Relaxed structures: MgYScAl

In MgYScAl, one Y atom in 8 was replaced by Ca or Hf. All runs used one cell of 32 atoms, in which the atoms and the lattice relaxed.

Ca substituting for Y in MgYScAl (F-43m), 1 in 8, relaxed in r2SCAN (VASP):
{"group": "F-43m", "cell": {"a": 14.321}, "sites": [["Al", "16e", 0.125, 0.125, 0.375], ["Al", "16e", 0.1259, 0.1259, 0.8741], ["Ca", "4a", 0, 0, 0], ["Mg", "16e", 0.1251, 0.1251, 0.1251], ["Mg", "16e", 0.1251, 0.1251, 0.6251], ["Sc", "4c", 0.25, 0.25, 0.25], ["Sc", "4d", 0.25, 0.25, 0.75], ["Sc", "24f", 0, 0, 0.2501], ["Y", "4b", 0, 0, 0.5], ["Y", "24g", 0.0005, 0.25, 0.25]]}

Ca substituting for Y in MgYScAl (F-43m), 1 in 8, relaxed in PBEsol (Quantum ESPRESSO):
{"group": "F-43m", "cell": {"a": 14.175}, "sites": [["Al", "16e", 0.125, 0.125, 0.375], ["Al", "16e", 0.1258, 0.1258, 0.8742], ["Ca", "4a", 0, 0, 0], ["Mg", "16e", 0.1248, 0.1248, 0.1248], ["Mg", "16e", 0.1252, 0.1252, 0.6252], ["Sc", "4c", 0.25, 0.25, 0.25], ["Sc", "4d", 0.25, 0.25, 0.75], ["Sc", "24f", 0, 0, 0.2504], ["Y", "4b", 0, 0, 0.5], ["Y", "24g", 0.0006, 0.25, 0.25]]}

Hf substituting for Y in MgYScAl (F-43m), 1 in 8, relaxed in r2SCAN (VASP):
{"group": "F-43m", "cell": {"a": 14.217}, "sites": [["Al", "16e", 0.1211, 0.1211, 0.8789], ["Al", "16e", 0.1244, 0.1244, 0.3756], ["Hf", "4a", 0, 0, 0], ["Mg", "16e", 0.1223, 0.1223, 0.1223], ["Mg", "16e", 0.1239, 0.1239, 0.6239], ["Sc", "4c", 0.25, 0.25, 0.25], ["Sc", "4d", 0.25, 0.25, 0.75], ["Sc", "24f", 0, 0, 0.2476], ["Y", "4b", 0, 0, 0.5], ["Y", "24g", 0.0007, 0.25, 0.75]]}

Hf substituting for Y in MgYScAl (F-43m), 1 in 8, relaxed in PBEsol (Quantum ESPRESSO):
{"group": "F-43m", "cell": {"a": 14.078}, "sites": [["Al", "16e", 0.1215, 0.1215, 0.8785], ["Al", "16e", 0.1245, 0.1245, 0.3755], ["Hf", "4a", 0, 0, 0], ["Mg", "16e", 0.1228, 0.1228, 0.1228], ["Mg", "16e", 0.1241, 0.1241, 0.6241], ["Sc", "4c", 0.25, 0.25, 0.25], ["Sc", "4d", 0.25, 0.25, 0.75], ["Sc", "24f", 0, 0, 0.2478], ["Y", "4b", 0, 0, 0.5], ["Y", "24g", 0.0007, 0.25, 0.75]]}
